Relaxed structures: HfZrTi2O8

In HfZrTi2O8, every O atom was replaced by S or Se. Each began in the structure of HfZrTi2O8, and the atoms and the lattice relaxed within its symmetry.

HfZrTi2O8 (Pmm2), unstable to distortion according to a learned potential, relaxed in PBEsol (VASP):
{"group": "Pmm2", "cell": {"a": 3.513, "b": 4.92, "c": 6.896}, "sites": [["Hf", "1a", 0, 0, 0.4986], ["O", "2g", 0, 0.244, 0.7573], ["O", "2g", 0, 0.2566, 0.2408], ["O", "2h", 0.5, 0.2427, 0.011], ["O", "2h", 0.5, 0.2527, 0.4901], ["Ti", "1a", 0, 0, 0.0146], ["Ti", "1d", 0.5, 0.5, 0.2375], ["Zr", "1d", 0.5, 0.5, 0.7509]]}

HfZrTi2S8 (Pmm2), spin-polarized, unstable to distortion according to a learned potential, relaxed in PBEsol (VASP):
{"group": "Pmm2", "cell": {"a": 4.579, "b": 6.136, "c": 7.738}, "sites": [["Hf", "1a", 0, 0, 0.4961], ["S", "2g", 0, 0.2641, 0.7581], ["S", "2g", 0, 0.2768, 0.2398], ["S", "2h", 0.5, 0.2224, 0.0126], ["S", "2h", 0.5, 0.232, 0.489], ["Ti", "1a", 0, 0, 0.0079], ["Ti", "1d", 0.5, 0.5, 0.2431], ["Zr", "1d", 0.5, 0.5, 0.7539]]}

HfZrTi2Se8 (Pmm2), spin-polarized, unstable to distortion according to a learned potential, relaxed in PBEsol (VASP):
{"group": "Pmm2", "cell": {"a": 4.83, "b": 6.543, "c": 8.055}, "sites": [["Hf", "1a", 0, 0, 0.4956], ["Se", "2g", 0, 0.2669, 0.7573], ["Se", "2g", 0, 0.2771, 0.2419], ["Se", "2h", 0.5, 0.222, 0.0105], ["Se", "2h", 0.5, 0.2296, 0.4901], ["Ti", "1a", 0, 0, 0.0073], ["Ti", "1d", 0.5, 0.5, 0.2427], ["Zr", "1d", 0.5, 0.5, 0.7549]]}
